Relaxed structures: MgI2

In MgI2, a fraction x of the I atoms was replaced by Cl. Every composition used one cell of 9 atoms with 6 of these sites, and the atoms and the lattice relaxed.

MgI2 (P-3m1), relaxed in vdW-DF-cx (SIESTA):
{"group": "P-3m1", "cell": {"a": 4.165, "c": 6.817}, "sites": [["I", "2d", "1/3", "2/3", 0.7506], ["Mg", "1a", 0, 0, 0]]}

Mg3I5Cl (P31m), relaxed in rev-vdW-DF2 (VASP):
{"group": "P31m", "cell": {"a": 7.06, "c": 6.809}, "sites": [["Cl", "1a", 0, 0, 0.8064], ["I", "2b", "1/3", "2/3", 0.7457], ["I", "3c", 0, 0.664, 0.2429], ["Mg", "3c", 0, 0.3189, 0.9912]]}

Mg3ICl5 (P31m), relaxed in r2SCAN+D3(BJ) (VASP):
{"group": "P31m", "cell": {"a": 6.403, "c": 6.274}, "sites": [["Cl", "2b", "1/3", "2/3", 0.2046], ["Cl", "3c", 0, 0.3306, 0.7788], ["I", "1a", 0, 0, 0.2808], ["Mg", "3c", 0, 0.658, 0.9913]]}

Mg3ICl5 (P31m), relaxed in rev-vdW-DF2 (VASP):
{"group": "P31m", "cell": {"a": 6.441, "c": 6.246}, "sites": [["Cl", "2b", "1/3", "2/3", 0.2077], ["Cl", "3c", 0, 0.6689, 0.7762], ["I", "1a", 0, 0, 0.282], ["Mg", "3c", 0, 0.3421, 0.9913]]}

MgCl2 (P-3m1), relaxed in vdW-DF-cx (SIESTA):
{"group": "P-3m1", "cell": {"a": 3.657, "c": 5.848}, "sites": [["Cl", "2d", "1/3", "2/3", 0.2385], ["Mg", "1a", 0, 0, 0]]}
